Relaxed structures: YRhAuAg

One point defect at a time was put into YRhAuAg: Rh vacancy; Ag-on-Rh antisite. The perfect cell has 32 atoms. Its lattice was held, and the atoms relaxed.

YRhAuAg (Pmmm), relaxed in PBEsol:
{"group": "Pmmm", "cell": {"a": 3.985, "b": 4.053, "c": 4.359}, "sites": [["Ag", "1g", 0, 0.5, 0.5], ["Au", "1d", 0.5, 0, 0.5], ["Rh", "1f", 0.5, 0.5, 0], ["Y", "1a", 0, 0, 0]]}

A neutral Rh vacancy in YRhAuAg (Pmmm), 32-atom cell, relaxed in r2SCAN:
{"group": "Fmmm", "cell": {"a": 8.841, "b": 15.988, "c": 16.429}, "sites": [["Ag", "16k", 0.25, 0.1264, 0.25], ["Ag", "16o", 0.2462, 0.1238, 0.5], ["Au", "16j", 0.25, 0.25, 0.124], ["Au", "16n", 0.2472, 0, 0.3727], ["Rh", "4b", 0, 0, 0.5], ["Rh", "8c", 0, 0.25, 0.25], ["Rh", "8h", 0, 0.2452, 0], ["Rh", "8i", 0, 0, 0.2459], ["Y", "16m", 0, 0.1245, 0.1246], ["Y", "16m", 0, 0.1254, 0.3741]]}

A neutral Rh vacancy in YRhAuAg (Pmmm), 32-atom cell, relaxed in PBEsol:
{"group": "Fmmm", "cell": {"a": 8.717, "b": 15.94, "c": 16.213}, "sites": [["Ag", "16k", 0.25, 0.1261, 0.25], ["Ag", "16o", 0.2456, 0.1244, 0.5], ["Au", "16j", 0.25, 0.25, 0.1244], ["Au", "16n", 0.2461, 0, 0.3731], ["Rh", "4b", 0, 0, 0.5], ["Rh", "8c", 0, 0.25, 0.25], ["Rh", "8h", 0, 0.2457, 0], ["Rh", "8i", 0, 0, 0.2458], ["Y", "16m", 0, 0.124, 0.124], ["Y", "16m", 0, 0.1257, 0.374]]}

A neutral Ag-on-Rh antisite in YRhAuAg (Pmmm), 32-atom cell, relaxed in r2SCAN:
{"group": "Fmmm", "cell": {"a": 8.841, "b": 15.988, "c": 16.429}, "sites": [["Ag", "4a", 0, 0, 0], ["Ag", "16k", 0.25, 0.1256, 0.25], ["Ag", "16o", 0.2479, 0.125, 0], ["Au", "16j", 0.25, 0.25, 0.1243], ["Au", "16n", 0.2473, 0, 0.1267], ["Rh", "4b", 0, 0, 0.5], ["Rh", "8c", 0, 0.25, 0.25], ["Rh", "8h", 0, 0.2485, 0], ["Rh", "8i", 0, 0, 0.2492], ["Y", "16m", 0, 0.1238, 0.3759], ["Y", "16m", 0, 0.1299, 0.1303]]}

A neutral Ag-on-Rh antisite in YRhAuAg (Pmmm), 32-atom cell, relaxed in PBEsol:
{"group": "Fmmm", "cell": {"a": 8.717, "b": 15.94, "c": 16.213}, "sites": [["Ag", "4a", 0, 0, 0], ["Ag", "16k", 0.25, 0.1254, 0.25], ["Ag", "16o", 0.2482, 0.1251, 0], ["Au", "16j", 0.25, 0.25, 0.1244], ["Au", "16n", 0.2479, 0, 0.1265], ["Rh", "4b", 0, 0, 0.5], ["Rh", "8c", 0, 0.25, 0.25], ["Rh", "8h", 0, 0.2488, 0], ["Rh", "8i", 0, 0, 0.2492], ["Y", "16m", 0, 0.124, 0.3757], ["Y", "16m", 0, 0.1296, 0.1298]]}
